Relaxed structures: Nb6MoRu

The Mo and Ru atoms of Nb6MoRu were arranged in different patterns on the sites that they share. All patterns used one cell of 16 atoms with 4 of these sites, and the atoms and the lattice relaxed.

Nb6MoRu (Fmmm), relaxed in r2SCAN (VASP):
{"group": "Fmmm", "cell": {"a": 6.458, "b": 6.46, "c": 13.073}, "sites": [["Mo", "4a", 0, 0, 0], ["Nb", "8i", 0, 0, 0.2483], ["Nb", "16j", 0.25, 0.25, 0.1213], ["Ru", "4b", 0, 0, 0.5]]}

Nb6MoRu (Fmmm), relaxed in PBEsol (VASP):
{"group": "Fmmm", "cell": {"a": 6.406, "b": 6.408, "c": 12.947}, "sites": [["Mo", "4a", 0, 0, 0], ["Nb", "8i", 0, 0, 0.2485], ["Nb", "16j", 0.25, 0.25, 0.1216], ["Ru", "4b", 0, 0, 0.5]]}

Nb6MoRu (Pmmm), relaxed in PBEsol (VASP):
{"group": "Pmmm", "cell": {"a": 3.213, "b": 6.401, "c": 6.466}, "sites": [["Mo", "1b", 0.5, 0, 0], ["Nb", "1d", 0.5, 0, 0.5], ["Nb", "1h", 0.5, 0.5, 0.5], ["Nb", "4u", 0, 0.2505, 0.2431], ["Ru", "1f", 0.5, 0.5, 0]]}

Nb6MoRu (Cmmm), relaxed in r2SCAN (VASP):
{"group": "Cmmm", "cell": {"a": 6.449, "b": 13.075, "c": 3.235}, "sites": [["Mo", "2a", 0, 0, 0], ["Nb", "4i", 0, 0.2515, 0], ["Nb", "8q", 0.2496, 0.1212, 0.5], ["Ru", "2b", 0, 0.5, 0]]}

Nb6MoRu (Cmmm), relaxed in PBEsol (VASP):
{"group": "Cmmm", "cell": {"a": 6.398, "b": 12.944, "c": 3.211}, "sites": [["Mo", "2a", 0, 0, 0], ["Nb", "4i", 0, 0.2516, 0], ["Nb", "8q", 0.2496, 0.1216, 0.5], ["Ru", "2b", 0, 0.5, 0]]}
